Relaxed structures: Y2O2Te

In Y2O2Te, a fraction x of the Te atoms was replaced by Se. Every composition used one cell of 10 atoms with 2 of these sites, and the atoms and the lattice relaxed.

Y4O4TeSe (Cmmm), unstable to distortion according to a learned potential, relaxed in PBEsol (VASP):
{"group": "Cmmm", "cell": {"a": 5.433, "b": 12.145, "c": 5.433}, "sites": [["O", "8m", 0.25, 0.25, 0.2498], ["Se", "2a", 0, 0, 0], ["Te", "2c", 0, 0.5, 0.5], ["Y", "4i", 0, 0.3404, 0], ["Y", "4j", 0, 0.1595, 0.5]]}

Y2O2Se (I4/mmm), relaxed in PBEsol (VASP):
{"group": "I4/mmm", "cell": {"a": 3.789, "c": 11.95}, "sites": [["O", "4d", 0, 0.5, 0.25], ["Se", "2a", 0, 0, 0], ["Y", "4e", 0, 0, 0.3437]]}
